Computed properties of MgMoS4 (P2/c)

MgMoS4 was built from MgMoO4 (P2/c) by replacing O by S.

How was it computed?
The geometry is from r2SCAN (VASP, 520 eV cutoff) under symmetry constraints. Single-point runs followed with TASK (VASP) and AM05 (Quantum ESPRESSO). Values from PBEsol (VASP) follow a separate relaxation.

Computing times, on virtual CPUs of a shared AMD EPYC server
Method | k-points | One run
r2SCAN (VASP) | 5×4×5 | not given
r2SCAN (GPAW) | 5×4×5 | 8.5 min on 8 CPUs
PBEsol (VASP) | 5×4×5 | not given
AM05 (Quantum ESPRESSO) | 5×4×5 | not given
r2SCAN+rVV10 (VASP) | 5×4×5 | not given
TASK (VASP) | 5×4×5 | not given
MN12-SX (VASP) | 3×2×3 | not given
HSE06 (VASP) | 3×2×3 | not given
One run is the wall time to compute the 12-atom cell from scratch, at fixed geometry with those k-points, plus any analysis of its bands, orbitals and charges, which differs between methods.

The formation energy's elemental references include the S8 molecule. TASK is a meta-GGA for band gaps, whose exchange depends strongly on the kinetic energy density, with LDA correlation. The density of states is a broadened average over interpolated bands, and can be 20% or more from the value at the Fermi level itself.

Where are the atoms?
Monoclinic, P2/c (No. 13), with a = 5.662 Å, b = 7.219 Å, c = 5.977 Å, β = 90.0°
S 4g (0.239, 0.123, 0.107), 4g (0.278, 0.596, 0.068)
Mg 2e (0, 0.177, 3/4)
Mo 2f (1/2, 0.319, 1/4)

What does the calculation predict?
Method | Formation energy (eV/atom) | Volume per atom (Å³) | Density of states within 0.4 eV of E_F (states/eV per atom)
r2SCAN | −0.733 | 20.36 | 0.19
PBEsol | −0.625 | 19.82 | 0.26
TASK | n/a | n/a | 0.13
AM05 | n/a | n/a | 0.26

It has no band gap in r2SCAN, and the states at the Fermi level are mainly Mo d and S p.